Relaxed structures: CdHgSSe

Biaxial strain was applied to CdHgSSe in the (0001) plane. Positive strain is tensile. Indices refer to the conventional cell of the ordered crystal (P3m1). The atoms and the rest of the lattice relaxed, so that the only stress is the imposed one.

CdHgSSe (P3m1), -1% biaxial strain in the (0001) plane, relaxed in LDA (Quantum ESPRESSO):
{"group": "P3m1", "cell": {"a": 4.14, "c": 6.915}, "sites": [["Cd", "1c", "2/3", "1/3", 0.9907], ["Hg", "1a", 0, 0, 0.5164], ["S", "1a", 0, 0, 0.8786], ["Se", "1c", "2/3", "1/3", 0.3682]]}

CdHgSSe (P3m1), +1% biaxial strain in the (0001) plane, relaxed in LDA (Quantum ESPRESSO):
{"group": "P3m1", "cell": {"a": 4.223, "c": 6.783}, "sites": [["Cd", "1c", "2/3", "1/3", 0.9862], ["Hg", "1a", 0, 0, 0.511], ["S", "1a", 0, 0, 0.8836], ["Se", "1c", "2/3", "1/3", 0.3732]]}

CdHgSSe (P3m1), +2% biaxial strain in the (0001) plane, relaxed in LDA (Quantum ESPRESSO):
{"group": "P3m1", "cell": {"a": 4.265, "c": 6.718}, "sites": [["Cd", "1c", "2/3", "1/3", 0.9841], ["Hg", "1a", 0, 0, 0.5084], ["S", "1a", 0, 0, 0.8859], ["Se", "1c", "2/3", "1/3", 0.3756]]}

CdHgSSe (P3m1), +2% biaxial strain in the (0001) plane, other dimensions held, relaxed in LDA (Quantum ESPRESSO):
{"group": "P3m1", "cell": {"a": 4.265, "c": 6.848}, "sites": [["Cd", "1c", "2/3", "1/3", 0.9868], ["Hg", "1a", 0, 0, 0.5106], ["S", "1a", 0, 0, 0.8829], ["Se", "1c", "2/3", "1/3", 0.3738]]}
